Relaxed structures: TaCoNi2

Biaxial strain was applied to TaCoNi2 in the (001) plane. Positive strain is tensile. Indices refer to the conventional cell of the ordered crystal (Amm2). On the hexagonal axes of the simpler crystal in which Co and Ni aren't told apart, (001) is of the type {10-10}. The atoms and the rest of the lattice relaxed, so that the only stress is the imposed one.

TaCoNi2 (Amm2), relaxed in r2SCAN (VASP):
{"group": "Amm2", "cell": {"a": 4.149, "b": 5.185, "c": 8.815}, "sites": [["Co", "4d", 0, 0.2372, 0.256], ["Ni", "2a", 0, 0, 0.4985], ["Ni", "2b", 0.5, 0, 0.1776], ["Ni", "4e", 0.5, 0.2374, 0.4192], ["Ta", "2a", 0, 0, 0.9996], ["Ta", "2b", 0.5, 0, 0.6762]]}

TaCoNi2 (Amm2), relaxed in PBEsol (VASP):
{"group": "Amm2", "cell": {"a": 4.134, "b": 5.164, "c": 8.783}, "sites": [["Co", "4d", 0, 0.2377, 0.256], ["Ni", "2a", 0, 0, 0.4985], ["Ni", "2b", 0.5, 0, 0.1775], ["Ni", "4e", 0.5, 0.2378, 0.4192], ["Ta", "2a", 0, 0, 0], ["Ta", "2b", 0.5, 0, 0.6758]]}

TaCoNi2 (Amm2), relaxed in TM (VASP):
{"group": "Amm2", "cell": {"a": 4.141, "b": 5.176, "c": 8.809}, "sites": [["Co", "4d", 0, 0.2374, 0.2561], ["Ni", "2a", 0, 0, 0.4988], ["Ni", "2b", 0.5, 0, 0.1778], ["Ni", "4e", 0.5, 0.2369, 0.4189], ["Ta", "2a", 0, 0, 0], ["Ta", "2b", 0.5, 0, 0.6759]]}

TaCoNi2 (Amm2), -1.5% biaxial strain in the (001) plane, relaxed in r2SCAN (VASP):
{"group": "Amm2", "cell": {"a": 4.087, "b": 5.108, "c": 8.925}, "sites": [["Co", "4d", 0, 0.2379, 0.257], ["Ni", "2a", 0, 0, 0.4984], ["Ni", "2b", 0.5, 0, 0.178], ["Ni", "4e", 0.5, 0.2383, 0.418], ["Ta", "2a", 0, 0, 0.0015], ["Ta", "2b", 0.5, 0, 0.6746]]}

TaCoNi2 (Amm2), -1.5% biaxial strain in the (001) plane, relaxed in PBEsol (VASP):
{"group": "Amm2", "cell": {"a": 4.072, "b": 5.087, "c": 8.893}, "sites": [["Co", "4d", 0, 0.2384, 0.2569], ["Ni", "2a", 0, 0, 0.4983], ["Ni", "2b", 0.5, 0, 0.1779], ["Ni", "4e", 0.5, 0.2388, 0.418], ["Ta", "2a", 0, 0, 0.002], ["Ta", "2b", 0.5, 0, 0.6742]]}

TaCoNi2 (Amm2), +1.5% biaxial strain in the (001) plane, relaxed in r2SCAN (VASP):
{"group": "Amm2", "cell": {"a": 4.211, "b": 5.263, "c": 8.713}, "sites": [["Co", "4d", 0, 0.2367, 0.2552], ["Ni", "2a", 0, 0, 0.4984], ["Ni", "2b", 0.5, 0, 0.1774], ["Ni", "4e", 0.5, 0.2365, 0.4203], ["Ta", "2a", 0, 0, 0.998], ["Ta", "2b", 0.5, 0, 0.6776]]}

TaCoNi2 (Amm2), +1.5% biaxial strain in the (001) plane, relaxed in PBEsol (VASP):
{"group": "Amm2", "cell": {"a": 4.196, "b": 5.242, "c": 8.68}, "sites": [["Co", "4d", 0, 0.2372, 0.2552], ["Ni", "2a", 0, 0, 0.4986], ["Ni", "2b", 0.5, 0, 0.1772], ["Ni", "4e", 0.5, 0.2369, 0.4203], ["Ta", "2a", 0, 0, 0.9984], ["Ta", "2b", 0.5, 0, 0.6773]]}

TaCoNi2 (Amm2), +3% biaxial strain in the (001) plane, relaxed in r2SCAN (VASP):
{"group": "Amm2", "cell": {"a": 4.273, "b": 5.341, "c": 8.614}, "sites": [["Co", "4d", 0, 0.2363, 0.2544], ["Ni", "2a", 0, 0, 0.4984], ["Ni", "2b", 0.5, 0, 0.1772], ["Ni", "4e", 0.5, 0.2355, 0.4213], ["Ta", "2a", 0, 0, 0.9966], ["Ta", "2b", 0.5, 0, 0.679]]}

TaCoNi2 (Amm2), +3% biaxial strain in the (001) plane, relaxed in PBEsol (VASP):
{"group": "Amm2", "cell": {"a": 4.258, "b": 5.319, "c": 8.582}, "sites": [["Co", "4d", 0, 0.2366, 0.2544], ["Ni", "2a", 0, 0, 0.4986], ["Ni", "2b", 0.5, 0, 0.1768], ["Ni", "4e", 0.5, 0.2358, 0.4213], ["Ta", "2a", 0, 0, 0.9969], ["Ta", "2b", 0.5, 0, 0.6786]]}

TaCoNi2 (Amm2), +3% biaxial strain in the (001) plane, relaxed in TM (VASP):
{"group": "Amm2", "cell": {"a": 4.266, "b": 5.332, "c": 8.608}, "sites": [["Co", "4d", 0, 0.2357, 0.2541], ["Ni", "2a", 0, 0, 0.4989], ["Ni", "2b", 0.5, 0, 0.1763], ["Ni", "4e", 0.5, 0.2348, 0.4217], ["Ta", "2a", 0, 0, 0.9962], ["Ta", "2b", 0.5, 0, 0.6794]]}

TaCoNi2 (Amm2), +3% biaxial strain in the (001) plane, other dimensions held, relaxed in r2SCAN (VASP):
{"group": "Amm2", "cell": {"a": 4.273, "b": 5.341, "c": 8.816}, "sites": [["Co", "4d", 0, 0.2369, 0.2552], ["Ni", "2a", 0, 0, 0.4986], ["Ni", "2b", 0.5, 0, 0.1772], ["Ni", "4e", 0.5, 0.2365, 0.4203], ["Ta", "2a", 0, 0, 0.9974], ["Ta", "2b", 0.5, 0, 0.6781]]}

TaCoNi2 (Amm2), +3% biaxial strain in the (001) plane, other dimensions held, relaxed in PBEsol (VASP):
{"group": "Amm2", "cell": {"a": 4.258, "b": 5.319, "c": 8.783}, "sites": [["Co", "4d", 0, 0.2373, 0.2552], ["Ni", "2a", 0, 0, 0.4988], ["Ni", "2b", 0.5, 0, 0.177], ["Ni", "4e", 0.5, 0.2368, 0.4203], ["Ta", "2a", 0, 0, 0.9979], ["Ta", "2b", 0.5, 0, 0.6777]]}
